Relaxed structures: MgHf2C

Superlattices of MgHf2C and MgNb2C were built with (11-20) interfaces. Each has n planes of Hf and then n of Nb, and n was varied. Indices refer to the conventional cell of the ordered crystal (R-3m). Each stands free: its atoms and lattice relaxed, so the two kinds of layer share one in-plane lattice. The two pure crystals are given unstrained, in the same structure.

MgHf2C (R-3m), relaxed in PBEsol (our DFT code):
{"group": "R-3m", "cell": {"a": 3.253, "c": 23.105}, "sites": [["C", "3b", 0, 0, 0.5], ["Hf", "6c", 0, 0, 0.2198], ["Mg", "3a", 0, 0, 0]]}

MgHf2C (R-3m), relaxed in OFR2 (VASP):
{"group": "R-3m", "cell": {"a": 3.255, "c": 23.109}, "sites": [["C", "3b", 0, 0, 0.5], ["Hf", "6c", 0, 0, 0.22], ["Mg", "3a", 0, 0, 0]]}

MgHf2C (R-3m), relaxed in r2SCAN+SOC (our DFT code):
{"group": "R-3m", "cell": {"a": 3.271, "c": 23.272}, "sites": [["C", "3b", 0, 0, 0.5], ["Hf", "6c", 0, 0, 0.2197], ["Mg", "3a", 0, 0, 0]]}

MgHf2C (R-3m), relaxed in HSE06 (our DFT code):
{"group": "R-3m", "cell": {"a": 3.279, "c": 23.346}, "sites": [["C", "3b", 0, 0, 0.5], ["Hf", "6c", 0, 0, 0.2194], ["Mg", "3a", 0, 0, 0]]}

MgHfNbC (P2/m), 1 + 1 superlattice, relaxed in PBEsol (our DFT code):
{"group": "P2/m", "cell": {"a": 5.437, "b": 3.2, "c": 7.934, "beta": 105.71}, "sites": [["C", "1f", 0, 0.5, 0.5], ["C", "1g", 0.5, 0, 0.5], ["Hf", "2n", 0.2678, 0.5, 0.3331], ["Mg", "1a", 0, 0, 0], ["Mg", "1e", 0.5, 0.5, 0], ["Nb", "2m", 0.2281, 0, 0.6547]]}

MgHfNbC (P2/m), 1 + 1 superlattice, relaxed in OFR2 (VASP):
{"group": "P2/m", "cell": {"a": 5.443, "b": 3.207, "c": 7.932, "beta": 105.79}, "sites": [["C", "1f", 0, 0.5, 0.5], ["C", "1g", 0.5, 0, 0.5], ["Hf", "2n", 0.2669, 0.5, 0.3325], ["Mg", "1a", 0, 0, 0], ["Mg", "1e", 0.5, 0.5, 0], ["Nb", "2m", 0.2292, 0, 0.6565]]}

MgHfNbC (P2/m), 1 + 1 superlattice, relaxed in r2SCAN+SOC (our DFT code):
{"group": "P2/m", "cell": {"a": 5.469, "b": 3.231, "c": 7.985, "beta": 106.14}, "sites": [["C", "1f", 0, 0.5, 0.5], ["C", "1g", 0.5, 0, 0.5], ["Hf", "2n", 0.2657, 0.5, 0.3337], ["Mg", "1a", 0, 0, 0], ["Mg", "1e", 0.5, 0.5, 0], ["Nb", "2m", 0.2297, 0, 0.6548]]}

MgHfNbC (P2/m), 1 + 1 superlattice, relaxed in HSE06 (our DFT code):
{"group": "P2/m", "cell": {"a": 5.465, "b": 3.244, "c": 7.978, "beta": 106.68}, "sites": [["C", "1f", 0, 0.5, 0.5], ["C", "1g", 0.5, 0, 0.5], ["Hf", "2n", 0.2644, 0.5, 0.3339], ["Mg", "1a", 0, 0, 0], ["Mg", "1e", 0.5, 0.5, 0], ["Nb", "2m", 0.229, 0, 0.6511]]}

MgHfNbC (P2/c), 2 + 2 superlattice, relaxed in PBEsol (our DFT code):
{"group": "P2/c", "cell": {"a": 7.912, "b": 6.402, "c": 5.448, "beta": 105.76}, "sites": [["C", "2f", 0.5, 0.1293, 0.25], ["C", "2f", 0.5, 0.3785, 0.75], ["Hf", "4g", 0.3333, 0.1239, 0.5214], ["Mg", "2e", 0, 0.1355, 0.75], ["Mg", "2e", 0, 0.3846, 0.25], ["Nb", "4g", 0.3448, 0.3746, 0.0197]]}

MgHfNbC (P2/c), 2 + 2 superlattice, relaxed in OFR2 (VASP):
{"group": "P2/c", "cell": {"a": 7.915, "b": 6.42, "c": 5.45, "beta": 105.98}, "sites": [["C", "2f", 0.5, 0.129, 0.25], ["C", "2f", 0.5, 0.3784, 0.75], ["Hf", "4g", 0.3326, 0.124, 0.5199], ["Mg", "2e", 0, 0.1359, 0.75], ["Mg", "2e", 0, 0.3849, 0.25], ["Nb", "4g", 0.3432, 0.3745, 0.0179]]}

MgHfNbC (P2/c), 2 + 2 superlattice, relaxed in r2SCAN+SOC (our DFT code):
{"group": "P2/c", "cell": {"a": 7.969, "b": 6.468, "c": 5.48, "beta": 106.37}, "sites": [["C", "2f", 0.5, 0.1293, 0.25], ["C", "2f", 0.5, 0.3785, 0.75], ["Hf", "4g", 0.3337, 0.1238, 0.5189], ["Mg", "2e", 0, 0.1354, 0.75], ["Mg", "2e", 0, 0.3846, 0.25], ["Nb", "4g", 0.345, 0.3745, 0.016]]}

MgHfNbC (P2/c), 2 + 2 superlattice, relaxed in HSE06 (our DFT code):
{"group": "P2/c", "cell": {"a": 7.939, "b": 6.497, "c": 5.507, "beta": 107.05}, "sites": [["C", "2f", 0.5, 0.1301, 0.25], ["C", "2f", 0.5, 0.3789, 0.75], ["Hf", "4g", 0.3335, 0.1224, 0.5185], ["Mg", "2e", 0, 0.1372, 0.75], ["Mg", "2e", 0, 0.3859, 0.25], ["Nb", "4g", 0.3503, 0.3738, 0.0139]]}

MgNb2C (R-3m), relaxed in PBEsol (our DFT code):
{"group": "R-3m", "cell": {"a": 3.12, "c": 22.388}, "sites": [["C", "3b", 0, 0, 0.5], ["Mg", "3a", 0, 0, 0], ["Nb", "6c", 0, 0, 0.22]]}

MgNb2C (R-3m), relaxed in OFR2 (VASP):
{"group": "R-3m", "cell": {"a": 3.122, "c": 22.424}, "sites": [["C", "3b", 0, 0, 0.5], ["Mg", "3a", 0, 0, 0], ["Nb", "6c", 0, 0, 0.2206]]}

MgNb2C (R-3m), relaxed in r2SCAN+SOC (our DFT code):
{"group": "R-3m", "cell": {"a": 3.134, "c": 22.601}, "sites": [["C", "3b", 0, 0, 0.5], ["Mg", "3a", 0, 0, 0], ["Nb", "6c", 0, 0, 0.2203]]}

MgNb2C (R-3m), relaxed in HSE06 (our DFT code):
{"group": "R-3m", "cell": {"a": 3.119, "c": 22.537}, "sites": [["C", "3b", 0, 0, 0.5], ["Mg", "3a", 0, 0, 0], ["Nb", "6c", 0, 0, 0.22]]}
